Relaxed structures: Fe5Co3B8

In Fe5Co3B8, every Fe atom was replaced by Mn, Ni or Nd. Each began in the structure of Fe5Co3B8, and the atoms and the lattice relaxed within its symmetry.

Fe5Co3B8 (Cm), spin-polarized, relaxed in r2SCAN (VASP) (doubtful):
{"group": "Cm", "cell": {"a": 7.926, "b": 5.914, "c": 5.371, "beta": 90.62}, "sites": [["B", "2a", 0.0612, 0, 0.471], ["B", "2a", 0.0713, 0.5, 0.4655], ["B", "2a", 0.4334, 0.5, 0.9623], ["B", "2a", 0.4343, 0, 0.96], ["B", "4b", 0.1881, 0.2499, 0.5414], ["B", "4b", 0.3118, 0.2515, 0.0294], ["Co", "2a", 0.1843, 0, 0.8229], ["Co", "2a", 0.1862, 0.5, 0.8231], ["Co", "2a", 0.3135, 0.5, 0.3183], ["Fe", "2a", 0.3156, 0, 0.3149], ["Fe", "4b", 0.0631, 0.2454, 0.1836], ["Fe", "4b", 0.4372, 0.2462, 0.6766]]}

Mn5Co3B8 (Cm), spin-polarized, relaxed in PBEsol (VASP):
{"group": "Cm", "cell": {"a": 7.982, "b": 5.97, "c": 5.291, "beta": 90.35}, "sites": [["B", "2a", 0.0653, 0, 0.4671], ["B", "2a", 0.0703, 0.5, 0.4682], ["B", "2a", 0.4317, 0, 0.961], ["B", "2a", 0.4332, 0.5, 0.9656], ["B", "4b", 0.1867, 0.2506, 0.538], ["B", "4b", 0.3122, 0.2504, 0.0299], ["Co", "2a", 0.1846, 0, 0.821], ["Co", "2a", 0.1851, 0.5, 0.8236], ["Co", "2a", 0.3164, 0.5, 0.3198], ["Mn", "2a", 0.3148, 0, 0.3245], ["Mn", "4b", 0.0619, 0.2521, 0.1793], ["Mn", "4b", 0.4384, 0.2488, 0.6774]]}

Co3Ni5B8 (Cm), relaxed in PBEsol (VASP):
{"group": "Cm", "cell": {"a": 7.776, "b": 5.936, "c": 5.369, "beta": 90.18}, "sites": [["B", "2a", 0.0637, 0, 0.469], ["B", "2a", 0.0699, 0.5, 0.469], ["B", "2a", 0.4346, 0, 0.9638], ["B", "2a", 0.4355, 0.5, 0.9686], ["B", "4b", 0.1867, 0.2497, 0.5359], ["B", "4b", 0.3119, 0.2507, 0.0306], ["Co", "2a", 0.1846, 0, 0.8214], ["Co", "2a", 0.1848, 0.5, 0.8215], ["Co", "2a", 0.3158, 0.5, 0.3183], ["Ni", "2a", 0.3154, 0, 0.3208], ["Ni", "4b", 0.0635, 0.2515, 0.1798], ["Ni", "4b", 0.4357, 0.2493, 0.6774]]}
